Crystal record: Na2LiAs9 (C2/m)

Na2LiAs9 was modelled from LiN3 (C2/m) by replacing 66.7% of the Li by Na in an ordered pattern, then replacing N by As.

The geometry is from PBEsol (VASP, 520 eV cutoff) under symmetry constraints. Values from the machine-learned potential PET-OMat-S, r2SCAN (our DFT code) and PBEsol+D3(BJ)-ATM (our DFT code) follow a separate relaxation.

Computing times, on virtual CPUs of a shared AMD EPYC server
Method | k-points | One run
PBEsol (VASP) | 4×4×4 | not given
PBEsol+D3(BJ)-ATM (our DFT code) | 4×4×4 | 19 s on 1 CPU
r2SCAN (our DFT code) | 4×4×4 | 43 s on 1 CPU
TASK (VASP) | 4×4×4 | not given
HSE06 (our DFT code) | 2×2×2 | 54 s on 1 CPU
sX-LDA (VASP) | 2×2×2 | not given
PET-OMat-S | n/a | under 1 s on 1 CPU
One run is the wall time to compute the 12-atom cell from scratch, at fixed geometry with those k-points, plus any analysis of its bands, orbitals and charges, which differs between methods.

An atom moved by 0.9 Å as the cell relaxed, so its bonds may not be those that it was built with. The cell's proportions changed by 149% as it relaxed. A machine-learned potential finds that this structure, once disturbed, distorts and gains at least 100 meV per atom.

data_Na2LiAs9
_symmetry_space_group_name_H-M 'C2/m'
_symmetry_Int_Tables_number 12
_cell_length_a 5.95
_cell_length_b 17.068
_cell_length_c 5.791
_cell_angle_alpha 90
_cell_angle_beta 120.38
_cell_angle_gamma 90
loop_
_atom_site_label
_atom_site_fract_x
_atom_site_fract_y
_atom_site_fract_z
Na1 0 0.3214 0
Li1 0 0 0
As1 0 0.2927 0.5
As2 0 0 0.5
As3 0.0805 0.1336 0.2544
As4 0.4955 0 0.1987

Li has 8 As at 2.57 to 2.90 Å.

At 0 K, PBEsol finds it unstable, with imaginary vibration at the zone centre (down to 74i cm⁻¹). In PBEsol it is unstable against its elements.

Method | Formation energy (eV/atom) | Volume per atom (Å³) | Highest TO phonon at Γ (cm⁻¹)
PBEsol | 0.021 | 21.14 | 418
PET-OMat-S | 0.013 | 23.51 | 415
r2SCAN | −0.020 | 22.99 | 450
PBEsol+D3(BJ)-ATM | 0.017 | 19.93 | 433

It has no band gap in PBEsol.